Relaxed structures: K2ClI

Superlattices of K2ClI and K2BrI were built with (100) interfaces. Each has n planes of Cl and then n of Br, and n was varied. Indices refer to the conventional cell of the ordered crystal (C2/m). On the cubic axes of the simpler crystal in which Cl and I aren't told apart, (100) is of the type {111}. Each stands free: its atoms and lattice relaxed, so the two kinds of layer share one in-plane lattice. The two pure crystals are given unstrained, in the same structure.

K2ClI (C2/m), relaxed in LDA (GPAW):
{"group": "C2/m", "cell": {"a": 15.023, "b": 4.54, "c": 7.923, "beta": 100.25}, "sites": [["Cl", "4i", 0.1191, 0.5, 0.8792], ["I", "4i", 0.1351, 0, 0.3742], ["K", "2a", 0, 0, 0], ["K", "2d", 0, 0.5, 0.5], ["K", "4i", 0.2379, 0, 0.7869]]}

K2BrI (C2/m), relaxed in LDA (GPAW):
{"group": "C2/m", "cell": {"a": 15.406, "b": 4.652, "c": 8.081, "beta": 100.15}, "sites": [["Br", "4i", 0.1205, 0.5, 0.8766], ["I", "4i", 0.131, 0, 0.3746], ["K", "2a", 0, 0, 0], ["K", "2d", 0, 0.5, 0.5], ["K", "4i", 0.243, 0, 0.7727]]}
